Hexagonal Ti2W3C2N3 from first principles

This crystal was derived from Nb2W3C2N3 (P-6m2; itself made from WN by substitution) by replacing Nb by Ti.

Method
We optimised the atoms and lattice with plane-wave r2SCAN in our DFT code, keeping the symmetry. For comparison we relaxed it with the hybrid HSE06 (our DFT code).

Computing times, on virtual CPUs of a shared AMD EPYC server
Method | k-points | One run
r2SCAN (our DFT code) | 13×13×2 | 62 s on 1 CPU
SCAN (VASP) | 13×13×2 | not given
HSE06 (our DFT code) | 12×12×2 | 38 s on 4 CPUs
One run is the wall time to compute the 10-atom cell from scratch, at fixed geometry with those k-points, plus any analysis of its bands, orbitals and charges, which differs between methods.

The formation energy's elemental references include diamond-cubic C. The resistivity is only the part that phonons cause in a perfect, ordered crystal, by the Boltzmann equation with harmonic phonons and no thermal expansion. In tests, half of 74 compounds measured 1.1 to 2 times r2SCAN's value, or 1.2 to 2.1 times PBEsol's, in part from their defects. A quarter measured more, carbides often several times as much, and a few about a third less than was computed. Spin-orbit coupling is left out, and can matter with W: in tests with Ta, W, Re, Ir and Pt, leaving it out put the resistivity 4 to 36% low. With a mean free path under about 3 nm a real metal's resistivity begins to saturate. That is left out, and may be why PBEsol puts titanium's and vanadium's about 25% high. Vanadium's is 60% high in r2SCAN, which makes its coupling too strong. The mean over directions is the inverse of the mean conductivity, and is near a polycrystal's value. HSE06 tends to make a metal's bands too wide and its moments too large, so a GGA is often nearer to measurement.

Structure
data_Ti2W3C2N3
_symmetry_space_group_name_H-M 'P-6m2'
_symmetry_Int_Tables_number 187
_cell_length_a 2.901
_cell_length_b 2.901
_cell_length_c 13.995
_cell_angle_alpha 90
_cell_angle_beta 90
_cell_angle_gamma 120
loop_
_atom_site_label
_atom_site_fract_x
_atom_site_fract_y
_atom_site_fract_z
C1 0.6667 0.3333 0.2972
N1 0.6667 0.3333 0.0981
N2 0.6667 0.3333 0.5
Ti1 0 0 0.4046
W1 0 0 0.2038
W2 0 0 0

Properties
Formation energy (eV/atom): r2SCAN gives −0.632, HSE06 gives −0.548
Volume per atom (Å³): r2SCAN gives 10.20, HSE06 gives 10.05
Resistivity from phonons at 300 K (mean over directions), in μΩ cm: r2SCAN gives 88.4

It has no band gap in r2SCAN, and the states at the Fermi level are mainly Ti d and W d. It has none in HSE06 either. LDA in the program VASP disagrees on the formation energy, giving −0.803 eV/atom. PBEsol in our DFT code disagrees on the resistivity from phonons at 300 K (mean over directions), giving 64.6 μΩ cm.

Stability
At 0 K, r2SCAN finds no imaginary vibration in a supercell of 500 atoms.